Relaxed structures: Ga3Al3NAs5

Biaxial strain was applied to Ga3Al3NAs5 in the (001) plane. Positive strain is tensile. Indices refer to the conventional cell of the ordered crystal (Pmm2). On the tetragonal axes of the simpler crystal in which Al and Ga aren't told apart, (001) is of the type {001}. The atoms and the rest of the lattice relaxed, so that the only stress is the imposed one.

Ga3Al3NAs5 (Pmm2), -1.6% biaxial strain in the (001) plane, relaxed in PBE (VASP):
{"group": "Pmm2", "cell": {"a": 3.87, "b": 3.87, "c": 16.77}, "sites": [["Al", "1a", 0, 0, 0.6836], ["Al", "1d", 0.5, 0.5, 0.1498], ["Al", "1d", 0.5, 0.5, 0.5056], ["As", "1b", 0, 0.5, 0.2386], ["As", "1b", 0, 0.5, 0.5945], ["As", "1c", 0.5, 0, 0.0618], ["As", "1c", 0.5, 0, 0.4169], ["As", "1c", 0.5, 0, 0.7716], ["Ga", "1a", 0, 0, 0.3277], ["Ga", "1a", 0, 0, 0.9731], ["Ga", "1d", 0.5, 0.5, 0.8602], ["N", "1b", 0, 0.5, 0.9167]]}

Ga3Al3NAs5 (Pmm2), -0.8% biaxial strain in the (001) plane, relaxed in PBE (VASP):
{"group": "Pmm2", "cell": {"a": 3.901, "b": 3.901, "c": 16.648}, "sites": [["Al", "1a", 0, 0, 0.6838], ["Al", "1d", 0.5, 0.5, 0.1495], ["Al", "1d", 0.5, 0.5, 0.5057], ["As", "1b", 0, 0.5, 0.2384], ["As", "1b", 0, 0.5, 0.5947], ["As", "1c", 0.5, 0, 0.0615], ["As", "1c", 0.5, 0, 0.417], ["As", "1c", 0.5, 0, 0.7718], ["Ga", "1a", 0, 0, 0.3277], ["Ga", "1a", 0, 0, 0.9728], ["Ga", "1d", 0.5, 0.5, 0.8604], ["N", "1b", 0, 0.5, 0.9166]]}

Ga3Al3NAs5 (Pmm2), +0.8% biaxial strain in the (001) plane, relaxed in PBE (VASP):
{"group": "Pmm2", "cell": {"a": 3.964, "b": 3.964, "c": 16.4}, "sites": [["Al", "1a", 0, 0, 0.6843], ["Al", "1d", 0.5, 0.5, 0.149], ["Al", "1d", 0.5, 0.5, 0.5059], ["As", "1b", 0, 0.5, 0.238], ["As", "1b", 0, 0.5, 0.595], ["As", "1c", 0.5, 0, 0.0611], ["As", "1c", 0.5, 0, 0.4171], ["As", "1c", 0.5, 0, 0.7722], ["Ga", "1a", 0, 0, 0.3276], ["Ga", "1a", 0, 0, 0.9723], ["Ga", "1d", 0.5, 0.5, 0.8609], ["N", "1b", 0, 0.5, 0.9166]]}

Ga3Al3NAs5 (Pmm2), +1.6% biaxial strain in the (001) plane, relaxed in PBE (VASP):
{"group": "Pmm2", "cell": {"a": 3.996, "b": 3.996, "c": 16.275}, "sites": [["Al", "1a", 0, 0, 0.6845], ["Al", "1d", 0.5, 0.5, 0.1488], ["Al", "1d", 0.5, 0.5, 0.506], ["As", "1b", 0, 0.5, 0.2378], ["As", "1b", 0, 0.5, 0.5951], ["As", "1c", 0.5, 0, 0.0608], ["As", "1c", 0.5, 0, 0.4172], ["As", "1c", 0.5, 0, 0.7724], ["Ga", "1a", 0, 0, 0.3275], ["Ga", "1a", 0, 0, 0.9721], ["Ga", "1d", 0.5, 0.5, 0.8611], ["N", "1b", 0, 0.5, 0.9166]]}

Ga3Al3NAs5 (Pmm2), +1.6% biaxial strain in the (001) plane, other dimensions held, relaxed in PBE (VASP):
{"group": "Pmm2", "cell": {"a": 3.996, "b": 3.996, "c": 16.525}, "sites": [["Al", "1a", 0, 0, 0.684], ["Al", "1d", 0.5, 0.5, 0.1493], ["Al", "1d", 0.5, 0.5, 0.5059], ["As", "1b", 0, 0.5, 0.2381], ["As", "1b", 0, 0.5, 0.5948], ["As", "1c", 0.5, 0, 0.0614], ["As", "1c", 0.5, 0, 0.4172], ["As", "1c", 0.5, 0, 0.7719], ["Ga", "1a", 0, 0, 0.3277], ["Ga", "1a", 0, 0, 0.9728], ["Ga", "1d", 0.5, 0.5, 0.8604], ["N", "1b", 0, 0.5, 0.9166]]}
